SrTiNiAs2 (F222)

SrTiNiAs2 was modelled from SrTiNiAs2 (I-4m2) by rearranging the Ti and Ni atoms into a pattern of space group F222.

How was it computed?
r2SCAN: meta-GGA DFT (VASP), gave the structure
PBEsol: plane-wave DFT (VASP), relaxed for itself
MACE-MPA-0: machine-learned potential, relaxed for itself

Computing times, on virtual CPUs of a shared Intel Xeon server
Method | k-points | One run
r2SCAN (VASP) | 7×7×7 | not given
r2SCAN (GPAW) | 7×7×7 | 35 min on 8 CPUs
PBEsol (VASP) | 7×7×7 | not given
MACE-MPA-0 | n/a | under 1 s on 1 CPU
PBEsol+DMFT (w2dynamics) | 8×8×8 | not given
One run is the wall time to compute the 15-atom cell from scratch, at fixed geometry with those k-points, plus any analysis of its bands, orbitals and charges, which differs between methods. DMFT's k-points and times are for primitive cells, which can have fewer atoms, and one run covers its bands and all the iterations of its loop.

The properties listed below are for a state with no moment on Ni.

Where are the atoms?
The crystal is orthorhombic, F222 (No. 22), with a = 5.593 Å, b = 12.816 Å, c = 17.168 Å. Its sites are Ti 8h (1/4, 1/4, 0.0763), 4c (1/4, 1/4, 1/4); Ni 4d (1/4, 1/4, 3/4), 8h (1/4, 1/4, 0.5800); As 8f (0, 0.3684, 0), 16k (0.009, 0.1405, 0.8348); Sr 4a (0, 0, 0), 8g (0, 0, 0.3314).

What does the calculation predict?
Method | Band gap (eV) | Formation energy (eV/atom) | Volume per atom (Å³) | Bulk modulus (GPa)
r2SCAN | 0.02 | −0.954 | 20.51 | n/a
PBEsol | 0.00 | −0.845 | 19.72 | n/a
MACE-MPA-0 | n/a | −0.824 | 20.60 | 58

Dynamical mean-field theory (PBEsol+DMFT in w2dynamics; U = 8.5 eV and J = 0.93 eV on Ni d; U = 3.7 eV and J = 0.57 eV on Ti d; a static U of 2 eV on As p) describes the paramagnet at 600 K. Such results depend on U and J, and some true Mott insulators stay metals. The paramagnet is a Fermi liquid. It has a mass enhancement of 1.3 and no large unscreened d moment.

What is known of its stability?
At 0 K, MACE-MPA-0 finds no imaginary vibration in a supercell of 30 atoms. In r2SCAN another ordering, of space group I-4m2, lies 64 meV/atom lower.